Relaxed structures: HfTa2Mo2C5

Shear strain was applied to HfTa2Mo2C5 between [100] and [010]. The strain is the decrease of the right angle between them, in hundredths of a radian. Indices refer to the conventional cell of the ordered crystal (C2/m). Only the atoms relaxed in the strained cells.

HfTa2Mo2C5 (C2/m), +1.5% shear strain between [100] and [010], relaxed in PBE:
{"group": "P-1", "cell": {"a": 3.141, "b": 5.481, "c": 7.06, "alpha": 75.03, "beta": 77.33, "gamma": 74.21}, "sites": [["C", "1a", 0, 0, 0], ["C", "2i", 0.2029, 0.3994, 0.1932], ["C", "2i", 0.4011, 0.8038, 0.3959], ["Hf", "1g", 0, 0.5, 0.5], ["Mo", "2i", 0.2032, 0.9059, 0.6823], ["Ta", "2i", 0.4056, 0.29, 0.9049]]}

HfTa2Mo2C5 (C2/m), +3% shear strain between [100] and [010], relaxed in PBE:
{"group": "P-1", "cell": {"a": 3.142, "b": 5.459, "c": 7.055, "alpha": 75.2, "beta": 77.5, "gamma": 75.0}, "sites": [["C", "1a", 0, 0, 0], ["C", "2i", 0.2023, 0.3993, 0.1932], ["C", "2i", 0.4019, 0.8038, 0.3959], ["Hf", "1g", 0, 0.5, 0.5], ["Mo", "2i", 0.2005, 0.906, 0.6823], ["Ta", "2i", 0.4087, 0.2899, 0.9049]]}

HfTa2Mo2C5 (C2/m), +4.5% shear strain between [100] and [010], relaxed in PBE:
{"group": "P-1", "cell": {"a": 3.142, "b": 5.437, "c": 7.05, "alpha": 75.37, "beta": 77.67, "gamma": 75.8}, "sites": [["C", "1a", 0, 0, 0], ["C", "2i", 0.2016, 0.3992, 0.1932], ["C", "2i", 0.4026, 0.8039, 0.396], ["Hf", "1g", 0, 0.5, 0.5], ["Mo", "2i", 0.1978, 0.9062, 0.6824], ["Ta", "2i", 0.4119, 0.2896, 0.9049]]}
